Relaxed structures: NaS

In NaS, every S atom was replaced by Se or Te. Each began in the structure of NaS, and the atoms and the lattice relaxed within its symmetry.

NaS (R3m), relaxed in vdW-DF2 (VASP):
{"group": "R3m", "cell": {"a": 4.467, "c": 16.237}, "sites": [["Na", "3a", 0, 0, 0.8161], ["Na", "3a", 0, 0, 0.9993], ["S", "3a", 0, 0, 0.4205], ["S", "3a", 0, 0, 0.5587]]}

NaSe (R3m), relaxed in vdW-DF2 (VASP):
{"group": "R3m", "cell": {"a": 4.691, "c": 17.13}, "sites": [["Na", "3a", 0, 0, 0.8161], ["Na", "3a", 0, 0, 0.9985], ["Se", "3a", 0, 0, 0.4149], ["Se", "3a", 0, 0, 0.5651]]}

NaTe (R3m), relaxed in vdW-DF2 (VASP):
{"group": "R3m", "cell": {"a": 5.058, "c": 18.639}, "sites": [["Na", "3a", 0, 0, 0.0025], ["Na", "3a", 0, 0, 0.1832], ["Te", "3a", 0, 0, 0.4304], ["Te", "3a", 0, 0, 0.5893]]}

NaSe (R3m), held on the lattice of NaS, relaxed in HSE06 (VASP):
{"group": "R3m", "cell": {"a": 4.44, "c": 16.003}, "sites": [["Na", "3a", 0, 0, 0.0021], ["Na", "3a", 0, 0, 0.184], ["Se", "3a", 0, 0, 0.434], ["Se", "3a", 0, 0, 0.5853]]}

NaSe (R3m), held on the lattice of NaS, relaxed in PBEsol (Quantum ESPRESSO):
{"group": "R3m", "cell": {"a": 4.426, "c": 15.812}, "sites": [["Na", "3a", 0, 0, 0.0018], ["Na", "3a", 0, 0, 0.1845], ["Se", "3a", 0, 0, 0.432], ["Se", "3a", 0, 0, 0.5871]]}

NaSe (R3m), held on the lattice of NaS, relaxed in r2SCAN (VASP):
{"group": "R3m", "cell": {"a": 4.407, "c": 15.887}, "sites": [["Na", "3a", 0, 0, 0.0021], ["Na", "3a", 0, 0, 0.1838], ["Se", "3a", 0, 0, 0.433], ["Se", "3a", 0, 0, 0.5864]]}

NaSe (R3m), held on the lattice of NaS, relaxed in vdW-DF2 (VASP):
{"group": "R3m", "cell": {"a": 4.467, "c": 16.238}, "sites": [["Na", "3a", 0, 0, 0.8164], ["Na", "3a", 0, 0, 0.9976], ["Se", "3a", 0, 0, 0.4119], ["Se", "3a", 0, 0, 0.5688]]}
